Relaxed structures: MgAg2SnSe4

In MgAg2SnSe4, one Sn atom in 4 was replaced by Ga, Pb or Bi. All runs used one cell of 32 atoms, in which the atoms and the lattice relaxed.

MgAg2SnSe4 (I-4), relaxed in LDA+SOC (our DFT code):
{"group": "I-4", "cell": {"a": 5.94, "c": 11.686}, "sites": [["Ag", "2a", 0, 0, 0], ["Ag", "2d", 0, 0.5, 0.75], ["Mg", "2b", 0, 0, 0.5], ["Se", "8g", 0.2465, 0.7487, 0.3758], ["Sn", "2c", 0, 0.5, 0.25]]}

Ga substituting for Sn in MgAg2SnSe4 (I-4), 1 in 4, relaxed in r2SCAN (our DFT code):
{"group": "I-4", "cell": {"a": 8.61, "c": 23.254}, "sites": [["Ag", "4e", 0, 0, 0.2499], ["Ag", "4f", 0, 0.5, 0.5049], ["Ag", "8g", 0.2419, 0.7479, 0.6225], ["Ga", "2b", 0, 0, 0.5], ["Mg", "8g", 0.2457, 0.2475, 0.6226], ["Se", "8g", 0.0025, 0.7426, 0.3135], ["Se", "8g", 0.0026, 0.2441, 0.0622], ["Se", "8g", 0.0062, 0.2311, 0.5589], ["Se", "8g", 0.0065, 0.7423, 0.8136], ["Sn", "2a", 0, 0, 0], ["Sn", "2c", 0, 0.5, 0.25], ["Sn", "2d", 0, 0.5, 0.75]]}

Ga substituting for Sn in MgAg2SnSe4 (I-4), 1 in 4, relaxed in PBEsol (VASP):
{"group": "I-4", "cell": {"a": 8.47, "c": 23.435}, "sites": [["Ag", "4e", 0, 0, 0.25], ["Ag", "4f", 0, 0.5, 0.5029], ["Ag", "8g", 0.2422, 0.7485, 0.6228], ["Ga", "2b", 0, 0, 0.5], ["Mg", "8g", 0.2446, 0.2484, 0.6227], ["Se", "8g", 0.0003, 0.7522, 0.0626], ["Se", "8g", 0.0004, 0.2529, 0.3136], ["Se", "8g", 0.0023, 0.7469, 0.8136], ["Se", "8g", 0.0026, 0.2352, 0.5586], ["Sn", "2a", 0, 0, 0], ["Sn", "2c", 0, 0.5, 0.25], ["Sn", "2d", 0, 0.5, 0.75]]}

Ga substituting for Sn in MgAg2SnSe4 (I-4), 1 in 4, relaxed in LDA+SOC (our DFT code):
{"group": "I-4", "cell": {"a": 8.34, "c": 23.317}, "sites": [["Ag", "4e", 0, 0, 0.2497], ["Ag", "4f", 0, 0.5, 0.5021], ["Ag", "8g", 0.2423, 0.749, 0.6228], ["Ga", "2b", 0, 0, 0.5], ["Mg", "8g", 0.244, 0.2485, 0.6228], ["Se", "8g", 0.0006, 0.7508, 0.063], ["Se", "8g", 0.0009, 0.2511, 0.3136], ["Se", "8g", 0.0015, 0.7483, 0.8138], ["Se", "8g", 0.0019, 0.2365, 0.5585], ["Sn", "2a", 0, 0, 0], ["Sn", "2c", 0, 0.5, 0.25], ["Sn", "2d", 0, 0.5, 0.75]]}

Pb substituting for Sn in MgAg2SnSe4 (I-4), 1 in 4, relaxed in r2SCAN (our DFT code):
{"group": "I-4", "cell": {"a": 8.649, "c": 23.62}, "sites": [["Ag", "4e", 0, 0, 0.2528], ["Ag", "4f", 0, 0.5, 0.5013], ["Ag", "8g", 0.2477, 0.2479, 0.8742], ["Mg", "8g", 0.247, 0.7522, 0.8743], ["Pb", "2b", 0, 0, 0.5], ["Se", "8g", 0.0042, 0.2503, 0.5659], ["Se", "8g", 0.0045, 0.7441, 0.811], ["Se", "8g", 0.005, 0.242, 0.0623], ["Se", "8g", 0.0056, 0.7396, 0.3133], ["Sn", "2a", 0, 0, 0], ["Sn", "2c", 0, 0.5, 0.25], ["Sn", "2d", 0, 0.5, 0.75]]}

Pb substituting for Sn in MgAg2SnSe4 (I-4), 1 in 4, relaxed in PBEsol (VASP):
{"group": "I-4", "cell": {"a": 8.531, "c": 23.669}, "sites": [["Ag", "4e", 0, 0, 0.2526], ["Ag", "4f", 0, 0.5, 0.501], ["Ag", "8g", 0.2479, 0.2482, 0.8743], ["Mg", "8g", 0.2467, 0.7523, 0.8744], ["Pb", "2b", 0, 0, 0.5], ["Se", "8g", 0.0009, 0.7486, 0.8111], ["Se", "8g", 0.0013, 0.2547, 0.5659], ["Se", "8g", 0.0014, 0.2465, 0.0624], ["Se", "8g", 0.0023, 0.7439, 0.3135], ["Sn", "2a", 0, 0, 0], ["Sn", "2c", 0, 0.5, 0.25], ["Sn", "2d", 0, 0.5, 0.75]]}

Pb substituting for Sn in MgAg2SnSe4 (I-4), 1 in 4, relaxed in LDA+SOC (our DFT code):
{"group": "I-4", "cell": {"a": 8.417, "c": 23.445}, "sites": [["Ag", "4e", 0, 0, 0.2523], ["Ag", "4f", 0, 0.5, 0.5006], ["Ag", "8g", 0.2479, 0.2482, 0.8742], ["Mg", "8g", 0.2475, 0.752, 0.8745], ["Pb", "2b", 0, 0, 0.5], ["Se", "8g", 0.0004, 0.2558, 0.5658], ["Se", "8g", 0.0007, 0.2481, 0.0626], ["Se", "8g", 0.0008, 0.75, 0.8114], ["Se", "8g", 0.0014, 0.7459, 0.3136], ["Sn", "2a", 0, 0, 0], ["Sn", "2c", 0, 0.5, 0.25], ["Sn", "2d", 0, 0.5, 0.75]]}

Bi substituting for Sn in MgAg2SnSe4 (I-4), 1 in 4, relaxed in r2SCAN (our DFT code):
{"group": "I-4", "cell": {"a": 8.655, "c": 23.696}, "sites": [["Ag", "4e", 0, 0, 0.2541], ["Ag", "4f", 0, 0.5, 0.001], ["Ag", "8g", 0.2473, 0.7517, 0.6256], ["Bi", "2b", 0, 0, 0.5], ["Mg", "8g", 0.2409, 0.7547, 0.8733], ["Se", "8g", 0.0003, 0.2542, 0.8099], ["Se", "8g", 0.0031, 0.2404, 0.063], ["Se", "8g", 0.008, 0.2588, 0.5664], ["Se", "8g", 0.0088, 0.7386, 0.3138], ["Sn", "2a", 0, 0, 0], ["Sn", "2c", 0, 0.5, 0.25], ["Sn", "2d", 0, 0.5, 0.75]]}

Bi substituting for Sn in MgAg2SnSe4 (I-4), 1 in 4, relaxed in PBEsol (VASP):
{"group": "I-4", "cell": {"a": 8.534, "c": 23.744}, "sites": [["Ag", "4e", 0, 0, 0.2535], ["Ag", "4f", 0, 0.5, 0.0015], ["Ag", "8g", 0.248, 0.7516, 0.6254], ["Bi", "2b", 0, 0, 0.5], ["Mg", "8g", 0.2412, 0.754, 0.8733], ["Se", "8g", 0.0004, 0.2448, 0.0632], ["Se", "8g", 0.0038, 0.2502, 0.8102], ["Se", "8g", 0.0045, 0.2624, 0.5661], ["Se", "8g", 0.005, 0.7432, 0.3139], ["Sn", "2a", 0, 0, 0], ["Sn", "2c", 0, 0.5, 0.25], ["Sn", "2d", 0, 0.5, 0.75]]}

Bi substituting for Sn in MgAg2SnSe4 (I-4), 1 in 4, relaxed in LDA+SOC (our DFT code):
{"group": "I-4", "cell": {"a": 8.424, "c": 23.511}, "sites": [["Ag", "4e", 0, 0, 0.2537], ["Ag", "4f", 0, 0.5, 0.0025], ["Ag", "8g", 0.2473, 0.7516, 0.6255], ["Bi", "2b", 0, 0, 0.5], ["Mg", "8g", 0.2407, 0.7536, 0.8733], ["Se", "8g", 0.0005, 0.7541, 0.0636], ["Se", "8g", 0.0039, 0.2658, 0.5662], ["Se", "8g", 0.0046, 0.2484, 0.8102], ["Se", "8g", 0.0046, 0.7446, 0.3142], ["Sn", "2a", 0, 0, 0], ["Sn", "2c", 0, 0.5, 0.25], ["Sn", "2d", 0, 0.5, 0.75]]}
